Crystal record: NaUF6 (R-3)

NaUF6 was modelled from CsUF6 (R-3) by replacing Cs by Na.

VASP relaxed the cell in PBEsol, with PBE PAW potentials (F, Na_pv, U), a 520 eV cutoff, Gaussian smearing of 0.02 eV. That geometry also served for PBEsol+SOC (VASP).

Computing times, on virtual CPUs of a shared Intel Xeon server
Method | k-points | One run
PBEsol (VASP) | 5×5×5 | 4.2 min on 1 CPU
PBEsol+SOC (VASP) | 5×5×5 | 7.4 min on 2 CPUs
One run is the wall time to compute the 8-atom cell from scratch, at fixed geometry with those k-points, plus any analysis of its bands, orbitals and charges, which differs between methods.

A machine-learned potential finds that this structure, once disturbed, distorts and gains at least 92 meV per atom. In compounds of U, Np and Pu the orbital moment opposes the spin and is usually the larger, so a spin moment doesn't compare with a measured moment. Spin-orbit coupling is strong in a 5f shell, and a method leaves it out unless its name or settings say otherwise. Spin-orbit coupling splits 5f bands by about 1 eV, so the gaps, masses and densities of states of a method without it are rough. PBEsol: Without a Hubbard U, the 5f levels lie too near the Fermi level, and PBEsol's volumes for magnetic 5f compounds are typically 4 to 5% below the measured ones. PBEsol+SOC: Without a Hubbard U, the 5f levels lie too near the Fermi level. Bulk NaUF6 was computed with parallel spins. At its relaxed geometry under PBEsol, one antiparallel start ends within 15 meV per magnetic atom, so the true order is left open.

data_NaUF6
_symmetry_space_group_name_H-M 'R-3'
_symmetry_Int_Tables_number 148
_cell_length_a 7.3
_cell_length_b 7.3
_cell_length_c 7.741
_cell_angle_alpha 90
_cell_angle_beta 90
_cell_angle_gamma 120
loop_
_atom_site_label
_atom_site_fract_x
_atom_site_fract_y
_atom_site_fract_z
F1 0.2696 0.417 0.0027
Na1 0 0 0
U1 0 0 0.5

Band gap (eV): PBEsol gives 0.80, PBEsol+SOC gives 0.71
Formation energy (eV/atom): PBEsol gives −3.298
Spin moment per atom (μB): PBEsol gives 0.12, PBEsol+SOC gives 0.10
Volume per atom (Å³): PBEsol gives 14.89

In PBEsol the valence edge is mainly U f; the conduction edge is mainly U f. The machine-learned potential SevenNet-0 disagrees on the volume per atom, giving 16.62 Å³. The hybrid HSE06 in the program VASP has no result, as its cell changes shape by over a third as it relaxes.

At 0 K, PBEsol finds it unstable against strain.